Relaxed structures: PdAl2

Superlattices of PdAl2 and RhAl2 were built with (001) interfaces. Each has n planes of Pd and then n of Rh, and n was varied. Each stands free: its atoms and lattice relaxed, so the two kinds of layer share one in-plane lattice. The two pure crystals are given unstrained, in the same structure.

PdAl2 (Fm-3m), relaxed in r2SCAN (VASP):
{"group": "Fm-3m", "cell": {"a": 5.9}, "sites": [["Al", "8c", 0.25, 0.25, 0.25], ["Pd", "4a", 0, 0, 0]]}

PdAl2 (Fm-3m), relaxed in WC (Quantum ESPRESSO):
{"group": "Fm-3m", "cell": {"a": 5.905}, "sites": [["Al", "8c", 0.25, 0.25, 0.25], ["Pd", "4a", 0, 0, 0]]}

PdRhAl4 (P4/mmm), 1 + 1 superlattice, relaxed in PBEsol (GPAW):
{"group": "P4/mmm", "cell": {"a": 4.142, "c": 5.882}, "sites": [["Al", "4i", 0, 0.5, 0.2441], ["Pd", "1d", 0.5, 0.5, 0.5], ["Rh", "1a", 0, 0, 0]]}

PdRhAl4 (P4/mmm), 1 + 1 superlattice, relaxed in WC (Quantum ESPRESSO):
{"group": "P4/mmm", "cell": {"a": 4.148, "c": 5.893}, "sites": [["Al", "4i", 0, 0.5, 0.2439], ["Pd", "1d", 0.5, 0.5, 0.5], ["Rh", "1a", 0, 0, 0]]}

PdRhAl4 (P4/nmm), 2 + 2 superlattice, relaxed in PBEsol (GPAW):
{"group": "P4/nmm", "origin": 2, "cell": {"a": 4.143, "c": 11.737}, "sites": [["Al", "2a", 0.25, 0.75, 0], ["Al", "2b", 0.25, 0.75, 0.5], ["Al", "4f", 0.25, 0.75, 0.2464], ["Pd", "2c", 0.25, 0.25, 0.6262], ["Rh", "2c", 0.25, 0.25, 0.1234]]}

RhAl2 (Fm-3m), relaxed in r2SCAN (VASP):
{"group": "Fm-3m", "cell": {"a": 5.827}, "sites": [["Al", "8c", 0.25, 0.25, 0.25], ["Rh", "4a", 0, 0, 0]]}

RhAl2 (Fm-3m), relaxed in WC (Quantum ESPRESSO):
{"group": "Fm-3m", "cell": {"a": 5.837}, "sites": [["Al", "8c", 0.25, 0.25, 0.25], ["Rh", "4a", 0, 0, 0]]}
